Relaxed structures: NbTi5C6

In NbTi5C6, one C atom in 24 (site 2 of 4) was replaced by N or O. All runs used one cell of 48 atoms, in which the atoms and the lattice relaxed.

NbTi5C6 (P2/m), relaxed in HSE06:
{"group": "P2/m", "cell": {"a": 5.302, "b": 3.065, "c": 7.501, "beta": 90.06}, "sites": [["C", "1f", 0, 0.5, 0.5], ["C", "1g", 0.5, 0, 0.5], ["C", "2m", 0.1641, 0, 0.8316], ["C", "2n", 0.3302, 0.5, 0.1698], ["Nb", "1d", 0.5, 0, 0], ["Ti", "1b", 0, 0.5, 0], ["Ti", "2m", 0.1657, 0, 0.3351], ["Ti", "2n", 0.3321, 0.5, 0.6637]]}

NbTi5C6 (P2/m), relaxed in HSEsol:
{"group": "P2/m", "cell": {"a": 5.271, "b": 3.048, "c": 7.459, "beta": 90.05}, "sites": [["C", "1f", 0, 0.5, 0.5], ["C", "1g", 0.5, 0, 0.5], ["C", "2m", 0.1639, 0, 0.8315], ["C", "2n", 0.33, 0.5, 0.1701], ["Nb", "1d", 0.5, 0, 0], ["Ti", "1b", 0, 0.5, 0], ["Ti", "2m", 0.1657, 0, 0.3353], ["Ti", "2n", 0.3322, 0.5, 0.6637]]}

N substituting for C (site 2 of 4) in NbTi5C6 (P2/m), 1 in 24, relaxed in r2SCAN:
{"group": "C2/m", "cell": {"a": 10.657, "b": 12.317, "c": 9.228, "beta": 125.27}, "sites": [["C", "2c", 0, 0, 0.5], ["C", "4h", 0, 0.2506, 0.5], ["C", "4i", 0.1695, 0.5, 0.1704], ["C", "4i", 0.1703, 0, 0.1704], ["C", "8j", 0.0834, 0.3753, 0.8308], ["C", "8j", 0.0838, 0.1251, 0.8316], ["C", "8j", 0.1702, 0.2497, 0.1702], ["C", "8j", 0.2493, 0.3753, 0.5], ["N", "2d", 0, 0.5, 0.5], ["Nb", "4g", 0, 0.1251, 0], ["Nb", "4g", 0, 0.3749, 0], ["Ti", "4e", 0.25, 0.25, 0], ["Ti", "4i", 0.0842, 0, 0.3362], ["Ti", "4i", 0.0842, 0.5, 0.3364], ["Ti", "4i", 0.25, 0.5, 0.0002], ["Ti", "8j", 0.0841, 0.2501, 0.3363], ["Ti", "8j", 0.1654, 0.1249, 0.6652], ["Ti", "8j", 0.1655, 0.3749, 0.6651]]}

N substituting for C (site 2 of 4) in NbTi5C6 (P2/m), 1 in 24, relaxed in PBEsol:
{"group": "C2/m", "cell": {"a": 10.571, "b": 12.228, "c": 9.156, "beta": 125.26}, "sites": [["C", "2c", 0, 0, 0.5], ["C", "4h", 0, 0.2505, 0.5], ["C", "4i", 0.0002, 0.5, 0.1708], ["C", "4i", 0.001, 0, 0.1709], ["C", "8j", 0.0001, 0.2503, 0.1706], ["C", "8j", 0.2472, 0.3752, 0.8307], ["C", "8j", 0.2476, 0.1251, 0.8314], ["C", "8j", 0.2494, 0.3752, 0.5], ["N", "2d", 0, 0.5, 0.5], ["Nb", "4g", 0, 0.125, 0], ["Nb", "4g", 0, 0.3748, 0], ["Ti", "4e", 0.25, 0.25, 0], ["Ti", "4i", 0.2476, 0.5, 0.6636], ["Ti", "4i", 0.2481, 0, 0.6641], ["Ti", "4i", 0.2498, 0, 0.9997], ["Ti", "8j", 0.0004, 0.1249, 0.335], ["Ti", "8j", 0.0005, 0.3751, 0.3354], ["Ti", "8j", 0.2481, 0.25, 0.664]]}

N substituting for C (site 2 of 4) in NbTi5C6 (P2/m), 1 in 24, relaxed in HSE06:
{"group": "C2/m", "cell": {"a": 10.599, "b": 12.243, "c": 9.177, "beta": 125.27}, "sites": [["C", "2c", 0, 0, 0.5], ["C", "4h", 0, 0.2506, 0.5], ["C", "4i", 0.0001, 0.5, 0.1706], ["C", "4i", 0.001, 0, 0.1706], ["C", "8j", 0, 0.2503, 0.1704], ["C", "8j", 0.2473, 0.3753, 0.8308], ["C", "8j", 0.2477, 0.1251, 0.8315], ["C", "8j", 0.2492, 0.3753, 0.5], ["N", "2d", 0, 0.5, 0.5], ["Nb", "4g", 0, 0.125, 0], ["Nb", "4g", 0, 0.3748, 0], ["Ti", "4e", 0.25, 0.25, 0], ["Ti", "4i", 0.248, 0.5, 0.6638], ["Ti", "4i", 0.248, 0, 0.6639], ["Ti", "4i", 0.2499, 0, 0.9999], ["Ti", "8j", 0.0002, 0.1249, 0.3347], ["Ti", "8j", 0.0005, 0.3749, 0.3349], ["Ti", "8j", 0.2478, 0.2501, 0.6638]]}

N substituting for C (site 2 of 4) in NbTi5C6 (P2/m), 1 in 24, relaxed in HSEsol:
{"group": "C2/m", "cell": {"a": 10.537, "b": 12.175, "c": 9.123, "beta": 125.26}, "sites": [["C", "2c", 0, 0, 0.5], ["C", "4h", 0, 0.2505, 0.5], ["C", "4i", 0.0002, 0.5, 0.1708], ["C", "4i", 0.001, 0, 0.1709], ["C", "8j", 0.0001, 0.2503, 0.1706], ["C", "8j", 0.2472, 0.3753, 0.8307], ["C", "8j", 0.2475, 0.1251, 0.8314], ["C", "8j", 0.2493, 0.3753, 0.5], ["N", "2d", 0, 0.5, 0.5], ["Nb", "4g", 0, 0.125, 0], ["Nb", "4g", 0, 0.3748, 0], ["Ti", "4e", 0.25, 0.25, 0], ["Ti", "4i", 0.2479, 0.5, 0.6637], ["Ti", "4i", 0.2481, 0, 0.6639], ["Ti", "4i", 0.2499, 0, 0.9999], ["Ti", "8j", 0.0003, 0.1249, 0.3349], ["Ti", "8j", 0.0006, 0.375, 0.3352], ["Ti", "8j", 0.2479, 0.2501, 0.6639]]}

O substituting for C (site 2 of 4) in NbTi5C6 (P2/m), 1 in 24, relaxed in r2SCAN:
{"group": "C2/m", "cell": {"a": 10.66, "b": 12.316, "c": 9.233, "beta": 125.22}, "sites": [["C", "2c", 0, 0, 0.5], ["C", "4h", 0, 0.2509, 0.5], ["C", "4i", 0.1696, 0.5, 0.1715], ["C", "4i", 0.1707, 0, 0.1712], ["C", "8j", 0.0831, 0.3755, 0.8301], ["C", "8j", 0.0838, 0.1251, 0.8315], ["C", "8j", 0.1708, 0.2494, 0.1707], ["C", "8j", 0.2487, 0.3756, 0.5], ["Nb", "4g", 0, 0.1249, 0], ["Nb", "4g", 0, 0.3745, 0], ["O", "2d", 0, 0.5, 0.5], ["Ti", "4e", 0.25, 0.25, 0], ["Ti", "4i", 0.0845, 0, 0.3361], ["Ti", "4i", 0.0864, 0.5, 0.3326], ["Ti", "4i", 0.2494, 0.5, 0.9997], ["Ti", "8j", 0.0834, 0.2506, 0.3364], ["Ti", "8j", 0.1652, 0.1246, 0.6657], ["Ti", "8j", 0.1698, 0.3719, 0.6695]]}

O substituting for C (site 2 of 4) in NbTi5C6 (P2/m), 1 in 24, relaxed in PBEsol:
{"group": "C2/m", "cell": {"a": 10.576, "b": 12.224, "c": 9.162, "beta": 125.22}, "sites": [["C", "2c", 0, 0, 0.5], ["C", "4h", 0, 0.2508, 0.5], ["C", "4i", 0.1701, 0.5, 0.1717], ["C", "4i", 0.1709, 0, 0.1715], ["C", "8j", 0.0833, 0.3755, 0.83], ["C", "8j", 0.0839, 0.1251, 0.8314], ["C", "8j", 0.171, 0.2496, 0.1711], ["C", "8j", 0.2488, 0.3755, 0.5], ["Nb", "4g", 0, 0.125, 0], ["Nb", "4g", 0, 0.3746, 0], ["O", "2d", 0, 0.5, 0.5], ["Ti", "4e", 0.25, 0.25, 0], ["Ti", "4i", 0.0843, 0, 0.3358], ["Ti", "4i", 0.086, 0.5, 0.333], ["Ti", "4i", 0.2495, 0.5, 0.9999], ["Ti", "8j", 0.0835, 0.2504, 0.3359], ["Ti", "8j", 0.1652, 0.1246, 0.6654], ["Ti", "8j", 0.169, 0.3723, 0.6685]]}

O substituting for C (site 2 of 4) in NbTi5C6 (P2/m), 1 in 24, relaxed in HSE06:
{"group": "C2/m", "cell": {"a": 10.6, "b": 12.244, "c": 9.182, "beta": 125.21}, "sites": [["C", "2c", 0, 0, 0.5], ["C", "4h", 0, 0.251, 0.5], ["C", "4i", 0.1699, 0.5, 0.1718], ["C", "4i", 0.171, 0, 0.1715], ["C", "8j", 0.0831, 0.3755, 0.8299], ["C", "8j", 0.0839, 0.1251, 0.8314], ["C", "8j", 0.171, 0.2495, 0.1709], ["C", "8j", 0.2486, 0.3756, 0.5], ["Nb", "4g", 0, 0.1249, 0], ["Nb", "4g", 0, 0.3746, 0], ["O", "2d", 0, 0.5, 0.5], ["Ti", "4e", 0.25, 0.25, 0], ["Ti", "4i", 0.0845, 0, 0.3359], ["Ti", "4i", 0.0864, 0.5, 0.3323], ["Ti", "4i", 0.2494, 0.5, 0.9996], ["Ti", "8j", 0.0833, 0.2507, 0.3363], ["Ti", "8j", 0.1653, 0.1245, 0.6659], ["Ti", "8j", 0.1701, 0.3718, 0.6698]]}

O substituting for C (site 2 of 4) in NbTi5C6 (P2/m), 1 in 24, relaxed in HSEsol:
{"group": "C2/m", "cell": {"a": 10.538, "b": 12.174, "c": 9.129, "beta": 125.22}, "sites": [["C", "2c", 0, 0, 0.5], ["C", "4h", 0, 0.251, 0.5], ["C", "4i", 0.1701, 0.5, 0.1719], ["C", "4i", 0.1712, 0, 0.1717], ["C", "8j", 0.0832, 0.3755, 0.8298], ["C", "8j", 0.0839, 0.1251, 0.8313], ["C", "8j", 0.1712, 0.2495, 0.1711], ["C", "8j", 0.2486, 0.3756, 0.5], ["Nb", "4g", 0, 0.125, 0], ["Nb", "4g", 0, 0.3747, 0], ["O", "2d", 0, 0.5, 0.5], ["Ti", "4e", 0.25, 0.25, 0], ["Ti", "4i", 0.0844, 0, 0.3359], ["Ti", "4i", 0.0863, 0.5, 0.3326], ["Ti", "4i", 0.2495, 0.5, 0.9996], ["Ti", "8j", 0.0833, 0.2506, 0.3362], ["Ti", "8j", 0.1653, 0.1246, 0.6657], ["Ti", "8j", 0.1696, 0.3721, 0.6692]]}
